Relaxed structures: TiWN2

Films of TiWN2 with (11-20) faces were cut to different thicknesses. Each has the bulk's composition, and bare surfaces. Indices refer to the conventional cell of the ordered crystal (P3m1). The in-plane lattice was held at the bulk's, and all atoms relaxed.

TiWN2 (P3m1), relaxed in r2SCAN+D3(BJ):
{"group": "P3m1", "cell": {"a": 3.057, "c": 11.629}, "sites": [["N", "1b", "1/3", "2/3", 0.5045], ["N", "1b", "1/3", "2/3", 0.9781], ["N", "1c", "2/3", "1/3", 0.2392], ["N", "1c", "2/3", "1/3", 0.7388], ["Ti", "1b", "1/3", "2/3", 0.8103], ["Ti", "1c", "2/3", "1/3", 0.5701], ["W", "1b", "1/3", "2/3", 0.3353], ["W", "1c", "2/3", "1/3", 0.0737]]}

The (11-20) surface of TiWN2 (P3m1), 4.6 Å film, relaxed in r2SCAN:
24
Lattice="11.6409 0 0 0 5.3193 0 0 0 16.0489" pbc="T T F"
N 8.801 4.285 6.209
N 0.111 0.756 6.3
N 5.98 0.825 6.412
N 2.922 4.567 6.464
Ti 2.016 0.868 6.702
Ti 4.852 4.612 6.713
W 7.884 0.715 6.827
W 10.639 4.535 6.77
W 10.879 1.39 8.024
Ti 5.263 1.739 8.024
N 3.195 1.981 8.024
N 9.012 2.052 8.024
N 0.142 3.356 8.024
N 5.94 3.554 8.024
Ti 2.208 3.661 8.024
W 7.911 3.773 8.024
W 7.884 0.715 9.222
Ti 2.016 0.868 9.346
W 10.639 4.535 9.279
Ti 4.852 4.612 9.336
N 5.98 0.825 9.636
N 2.922 4.567 9.585
N 0.111 0.756 9.749
N 8.801 4.285 9.84

The (11-20) surface of TiWN2 (P3m1), 4.6 Å film, relaxed in PBEsol:
24
Lattice="11.6249 0 0 0 5.2808 0 0 0 16.0489" pbc="T T F"
N 8.779 4.252 6.223
N 0.122 0.746 6.312
N 5.983 0.812 6.425
N 2.917 4.528 6.469
Ti 2.02 0.863 6.697
Ti 4.838 4.58 6.71
W 7.882 0.724 6.822
W 10.623 4.495 6.77
W 10.866 1.404 8.024
Ti 5.252 1.727 8.024
N 3.188 1.957 8.024
N 9 2.041 8.024
N 0.147 3.339 8.024
N 5.919 3.547 8.024
Ti 2.191 3.627 8.024
W 7.89 3.726 8.024
W 7.882 0.724 9.227
W 10.623 4.495 9.279
Ti 4.838 4.58 9.339
Ti 2.02 0.863 9.351
N 5.983 0.812 9.624
N 2.917 4.528 9.58
N 0.122 0.746 9.737
N 8.779 4.252 9.826

The (11-20) surface of TiWN2 (P3m1), 4.6 Å film, relaxed in r2SCAN+D3(BJ):
24
Lattice="11.6287 0 0 0 5.2946 0 0 0 16.0489" pbc="T T F"
N 8.79 4.262 6.206
N 0.111 0.752 6.296
N 5.971 0.826 6.408
N 2.917 4.543 6.459
Ti 2.013 0.868 6.698
Ti 4.846 4.589 6.709
W 7.874 0.718 6.826
W 10.628 4.507 6.768
W 10.872 1.382 8.024
Ti 5.258 1.731 8.024
N 3.195 1.97 8.024
N 9.009 2.044 8.024
N 0.149 3.336 8.024
N 5.931 3.541 8.024
Ti 2.207 3.645 8.024
W 7.902 3.754 8.024
W 7.874 0.718 9.223
W 10.628 4.507 9.281
Ti 4.846 4.589 9.339
Ti 2.013 0.868 9.35
N 5.971 0.826 9.641
N 2.917 4.543 9.59
N 0.111 0.752 9.753
N 8.79 4.262 9.842

The (11-20) surface of TiWN2 (P3m1), 6.1 Å film, relaxed in r2SCAN:
32
Lattice="11.6409 0 0 0 5.3193 0 0 0 17.5733" pbc="T T F"
N 5.977 0.865 6.197
N 3.043 4.471 6.367
Ti 4.943 4.577 6.443
N 0.163 0.724 6.525
N 8.797 4.415 6.476
Ti 2.11 0.753 6.596
W 7.752 0.691 6.811
W 10.674 4.546 6.961
Ti 5.171 1.712 7.855
N 3.115 1.799 7.889
N 5.604 3.614 7.94
N 8.785 1.938 7.973
N 0.399 3.457 8.027
Ti 2.327 3.612 8.023
W 10.801 1.761 8.06
W 7.647 3.618 8.111
N 0.399 0.797 9.546
W 7.647 0.958 9.462
W 10.801 4.421 9.513
Ti 2.327 0.953 9.55
N 5.604 0.954 9.633
N 8.785 4.598 9.6
Ti 5.171 4.372 9.718
N 3.115 4.459 9.684
W 10.674 1.886 10.612
W 7.752 3.351 10.763
N 0.163 3.384 11.048
Ti 2.11 3.412 10.977
N 8.797 1.756 11.097
Ti 4.943 1.918 11.13
N 3.043 1.812 11.206
N 5.977 3.525 11.377

The (11-20) surface of TiWN2 (P3m1), 6.1 Å film, relaxed in PBEsol:
32
Lattice="11.6249 0 0 0 5.2808 0 0 0 17.5733" pbc="T T F"
N 5.929 0.86 6.2
N 3.045 4.43 6.385
N 0.19 0.716 6.545
N 8.785 4.404 6.5
Ti 4.947 4.52 6.45
Ti 2.115 0.752 6.589
W 7.717 0.713 6.807
W 10.657 4.506 6.964
Ti 5.163 1.725 7.852
N 3.114 1.765 7.895
N 8.776 1.904 8.007
N 0.394 3.431 8.048
Ti 2.33 3.578 8.027
N 5.605 3.605 7.963
W 10.788 1.753 8.059
W 7.633 3.583 8.093
N 0.394 0.791 9.525
Ti 2.33 0.937 9.546
W 7.633 0.943 9.48
W 10.788 4.394 9.514
N 5.605 0.965 9.61
N 8.776 4.545 9.567
N 3.114 4.405 9.678
Ti 5.163 4.365 9.722
W 10.657 1.865 10.609
W 7.717 3.354 10.767
N 0.19 3.357 11.028
Ti 2.115 3.392 10.984
N 8.785 1.764 11.074
Ti 4.947 1.879 11.123
N 3.045 1.79 11.189
N 5.929 3.501 11.374

The (11-20) surface of TiWN2 (P3m1), 6.1 Å film, relaxed in r2SCAN+D3(BJ):
32
Lattice="11.6287 0 0 0 5.2946 0 0 0 17.5733" pbc="T T F"
N 5.968 0.867 6.189
N 3.039 4.447 6.361
Ti 4.939 4.552 6.432
N 0.167 0.72 6.524
N 8.783 4.387 6.472
Ti 2.109 0.755 6.591
W 7.743 0.693 6.807
W 10.658 4.517 6.96
Ti 5.167 1.704 7.853
N 3.114 1.79 7.892
N 5.592 3.604 7.941
N 8.777 1.925 7.981
N 0.403 3.442 8.032
Ti 2.329 3.601 8.023
W 10.793 1.751 8.058
W 7.634 3.602 8.107
N 0.403 0.794 9.541
W 7.634 0.954 9.467
W 10.793 4.399 9.515
Ti 2.329 0.954 9.55
N 5.592 0.957 9.633
N 8.777 4.572 9.593
N 3.114 4.437 9.682
Ti 5.167 4.351 9.72
W 10.658 1.87 10.613
W 7.743 3.34 10.767
N 0.167 3.367 11.049
Ti 2.109 3.402 10.982
N 8.783 1.74 11.101
Ti 4.939 1.905 11.141
N 3.039 1.8 11.213
N 5.968 3.514 11.384

The (11-20) surface of TiWN2 (P3m1), 7.6 Å film, relaxed in r2SCAN:
40
Lattice="11.6409 0 0 0 5.3193 0 0 0 19.0977" pbc="T T F"
N 6.069 0.847 6.152
N 3.001 4.499 6.303
N 8.807 4.379 6.416
Ti 4.93 4.62 6.351
N 0.15 0.767 6.502
Ti 2.08 0.794 6.587
W 7.823 0.705 6.846
W 10.657 4.605 6.937
Ti 5.186 1.695 7.774
N 5.648 3.604 7.779
N 3.082 1.85 7.89
Ti 2.264 3.635 7.896
N 0.295 3.399 7.959
N 8.794 1.907 8.138
W 7.68 3.631 8.067
W 10.786 1.645 8.163
Ti 2.404 0.845 9.549
N 0.459 0.867 9.549
N 5.471 0.971 9.549
W 7.547 0.952 9.549
N 3.107 4.325 9.549
Ti 5.164 4.38 9.549
W 10.86 4.419 9.549
N 8.747 4.46 9.549
W 10.786 1.645 10.935
N 8.794 1.907 10.96
W 7.68 3.631 11.031
N 0.295 3.399 11.139
N 3.082 1.85 11.207
Ti 2.264 3.635 11.202
Ti 5.186 1.695 11.324
N 5.648 3.604 11.319
W 10.657 4.605 12.161
W 7.823 0.705 12.252
Ti 2.08 0.794 12.511
N 0.15 0.767 12.596
N 8.807 4.379 12.682
Ti 4.93 4.62 12.746
N 3.001 4.499 12.795
N 6.069 0.847 12.946

The (11-20) surface of TiWN2 (P3m1), 7.6 Å film, relaxed in PBEsol:
40
Lattice="11.6249 0 0 0 5.2808 0 0 0 19.0977" pbc="T T F"
N 6.04 0.834 6.17
N 3.005 4.481 6.339
N 8.779 4.341 6.416
Ti 4.924 4.572 6.375
N 0.164 0.75 6.535
Ti 2.077 0.811 6.579
W 7.811 0.709 6.845
W 10.628 4.549 6.941
Ti 5.171 1.693 7.788
N 5.67 3.577 7.792
N 3.081 1.826 7.898
Ti 2.264 3.608 7.921
N 0.299 3.387 7.988
W 10.767 1.654 8.148
W 7.68 3.593 8.063
N 8.78 1.876 8.159
N 0.428 0.864 9.549
Ti 2.386 0.86 9.549
W 7.547 0.93 9.549
N 5.488 0.968 9.549
N 3.11 4.315 9.549
Ti 5.15 4.347 9.549
N 8.743 4.421 9.549
W 10.833 4.385 9.549
W 10.767 1.654 10.949
N 8.78 1.876 10.938
W 7.68 3.593 11.034
N 0.299 3.387 11.11
N 3.081 1.826 11.2
Ti 2.264 3.608 11.177
Ti 5.171 1.693 11.31
N 5.67 3.577 11.306
W 10.628 4.549 12.157
W 7.811 0.709 12.252
Ti 2.077 0.811 12.518
N 0.164 0.75 12.563
N 8.779 4.341 12.682
Ti 4.924 4.572 12.723
N 3.005 4.481 12.759
N 6.04 0.834 12.927

The (11-20) surface of TiWN2 (P3m1), 7.6 Å film, relaxed in r2SCAN+D3(BJ):
40
Lattice="11.6287 0 0 0 5.2946 0 0 0 19.0977" pbc="T T F"
N 6.062 0.849 6.146
N 2.997 4.477 6.298
Ti 4.924 4.598 6.345
N 8.795 4.351 6.416
N 0.149 0.763 6.502
Ti 2.077 0.795 6.585
W 7.815 0.705 6.844
W 10.645 4.575 6.937
Ti 5.18 1.686 7.773
N 5.638 3.591 7.778
N 3.082 1.841 7.893
Ti 2.264 3.623 7.899
N 0.302 3.383 7.966
N 8.785 1.896 8.142
W 7.668 3.614 8.065
W 10.775 1.638 8.162
Ti 2.407 0.848 9.549
N 0.462 0.865 9.549
W 7.534 0.946 9.549
N 5.461 0.968 9.549
N 3.108 4.306 9.549
Ti 5.158 4.355 9.549
N 8.738 4.437 9.549
W 10.849 4.397 9.549
W 10.775 1.638 10.935
N 8.785 1.896 10.955
W 7.668 3.614 11.032
N 0.302 3.383 11.131
N 3.082 1.841 11.205
Ti 2.264 3.623 11.199
Ti 5.18 1.686 11.325
N 5.638 3.591 11.32
W 10.645 4.575 12.16
W 7.815 0.705 12.254
Ti 2.077 0.795 12.512
N 0.149 0.763 12.595
N 8.795 4.351 12.682
N 2.997 4.477 12.8
Ti 4.924 4.598 12.753
N 6.062 0.849 12.952
